Tetragonal Cu2As2O2SSe from first principles

This crystal was derived from Cu2Bi2O2SSe (P4mm) by replacing Bi by As.

Method
r2SCAN+D3(BJ): meta-GGA DFT (VASP), gave the structure
rev-vdW-DF2: plane-wave DFT (VASP), relaxed for itself

Computing times, on virtual CPUs of a shared Intel Xeon server
Method | k-points | One run
r2SCAN+D3(BJ) (VASP) | 10×10×5 | not given
r2SCAN+D3(BJ) (GPAW) | 10×10×5 | 2.1 min on 8 CPUs
rev-vdW-DF2 (VASP) | 10×10×5 | not given
r2SCAN+D4 (VASP) | 10×10×5 | not given
HSE06+D3(BJ) (VASP) | 10×10×6 | not given
One run is the wall time to compute the 8-atom cell from scratch, at fixed geometry with those k-points, plus any analysis of its bands, orbitals and charges, which differs between methods. HSE06+D3(BJ) (VASP) takes its exact exchange from every second k-point along each axis.

A machine-learned potential finds that this structure, once disturbed, distorts and gains at least 69 meV per atom. The formation energy's elemental references include the S8 molecule. The density of states is a broadened average over interpolated bands, and can be 20% or more from the value at the Fermi level itself.

Structure
data_Cu2As2O2SSe
_symmetry_space_group_name_H-M 'P4mm'
_symmetry_Int_Tables_number 99
_cell_length_a 3.604
_cell_length_b 3.604
_cell_length_c 8.572
_cell_angle_alpha 90
_cell_angle_beta 90
_cell_angle_gamma 90
loop_
_atom_site_label
_atom_site_fract_x
_atom_site_fract_y
_atom_site_fract_z
O1 0 0.5 0.1409
S1 0.5 0.5 0.8285
Cu1 0 0.5 0.6595
Se1 0 0 0.452
As1 0 0 0.0228
As2 0.5 0.5 0.2789

Properties
Property | Method and value
Formation energy (eV/atom) | r2SCAN+D3(BJ) gives −0.403, rev-vdW-DF2 gives −0.473
Volume per atom (Å³) | r2SCAN+D3(BJ) gives 13.92, rev-vdW-DF2 gives 14.31
Density of states at E_F (states/eV per atom) | r2SCAN+D3(BJ) gives 0.13, rev-vdW-DF2 gives 0.15

It has no band gap in r2SCAN+D3(BJ), and the states at the Fermi level are mainly Cu d and S p.